Relaxed structures: WGeSi

In WGeSi, every W atom was replaced by V, Mo or Ta. Each began in the structure of WGeSi, and the atoms and the lattice relaxed within its symmetry.

VGeSi (I4mm), relaxed in r2SCAN:
{"group": "I4mm", "cell": {"a": 3.192, "c": 7.951}, "sites": [["Ge", "2a", 0, 0, 0.336], ["Si", "2a", 0, 0, 0.661], ["V", "2a", 0, 0, 0.0031]]}

TaGeSi (I4mm), relaxed in PBEsol:
{"group": "I4mm", "cell": {"a": 3.308, "c": 8.295}, "sites": [["Ge", "2a", 0, 0, 0.3328], ["Si", "2a", 0, 0, 0.6647], ["Ta", "2a", 0, 0, 0.0024]]}

VGeSi (I4mm), held on the lattice of WGeSi, relaxed in r2SCAN:
{"group": "I4mm", "cell": {"a": 3.267, "c": 7.994}, "sites": [["Ge", "2a", 0, 0, 0.3362], ["Si", "2a", 0, 0, 0.6607], ["V", "2a", 0, 0, 0.003]]}
